Relaxed structures: LuScSi2O7

Biaxial strain was applied to LuScSi2O7 in the (010) plane. Positive strain is tensile. Indices refer to the conventional cell of the ordered crystal (C2). The atoms and the rest of the lattice relaxed, so that the only stress is the imposed one.

LuScSi2O7 (C2), -1.6% biaxial strain in the (010) plane, relaxed in PBEsol (VASP):
{"group": "C2", "cell": {"a": 6.489, "b": 8.772, "c": 4.627, "beta": 102.11}, "sites": [["Lu", "2a", 0, 0.3044, 0], ["O", "2b", 0, 0.0239, 0.5], ["O", "4c", 0.1056, 0.4977, 0.279], ["O", "4c", 0.2243, 0.8421, 0.2178], ["O", "4c", 0.2463, 0.1523, 0.2081], ["Sc", "2a", 0, 0.6864, 0], ["Si", "4c", 0.225, 0.0005, 0.4062]]}

LuScSi2O7 (C2), -0.8% biaxial strain in the (010) plane, relaxed in PBEsol (VASP):
{"group": "C2", "cell": {"a": 6.542, "b": 8.693, "c": 4.665, "beta": 102.11}, "sites": [["Lu", "2a", 0, 0.3039, 0], ["O", "2b", 0, 0.0233, 0.5], ["O", "4c", 0.1071, 0.4978, 0.2793], ["O", "4c", 0.2252, 0.8417, 0.2185], ["O", "4c", 0.2473, 0.1529, 0.2096], ["Sc", "2a", 0, 0.6869, 0], ["Si", "4c", 0.2245, 0.0006, 0.4082]]}

LuScSi2O7 (C2), +0.8% biaxial strain in the (010) plane, relaxed in PBEsol (VASP):
{"group": "C2", "cell": {"a": 6.648, "b": 8.543, "c": 4.74, "beta": 102.11}, "sites": [["Lu", "2a", 0, 0.3027, 0], ["O", "2b", 0, 0.0223, 0.5], ["O", "4c", 0.1098, 0.4979, 0.2798], ["O", "4c", 0.2267, 0.8408, 0.2198], ["O", "4c", 0.2487, 0.154, 0.2125], ["Sc", "2a", 0, 0.6881, 0], ["Si", "4c", 0.2237, 0.0008, 0.4119]]}

LuScSi2O7 (C2), +1.6% biaxial strain in the (010) plane, relaxed in PBEsol (VASP):
{"group": "C2", "cell": {"a": 6.7, "b": 8.473, "c": 4.777, "beta": 102.11}, "sites": [["Lu", "2a", 0, 0.3021, 0], ["O", "2b", 0, 0.0216, 0.5], ["O", "4c", 0.111, 0.498, 0.2801], ["O", "4c", 0.2272, 0.8404, 0.2204], ["O", "4c", 0.2492, 0.1546, 0.2139], ["Sc", "2a", 0, 0.6887, 0], ["Si", "4c", 0.2233, 0.0008, 0.4137]]}

LuScSi2O7 (C2), +1.6% biaxial strain in the (010) plane, other dimensions held, relaxed in PBEsol (VASP):
{"group": "C2", "cell": {"a": 6.7, "b": 8.617, "c": 4.777, "beta": 102.11}, "sites": [["Lu", "2a", 0, 0.3045, 0], ["O", "2b", 0, 0.0201, 0.5], ["O", "4c", 0.111, 0.4984, 0.2818], ["O", "4c", 0.226, 0.8419, 0.2185], ["O", "4c", 0.2465, 0.1529, 0.2107], ["Sc", "2a", 0, 0.6875, 0], ["Si", "4c", 0.2224, 0.0008, 0.4108]]}
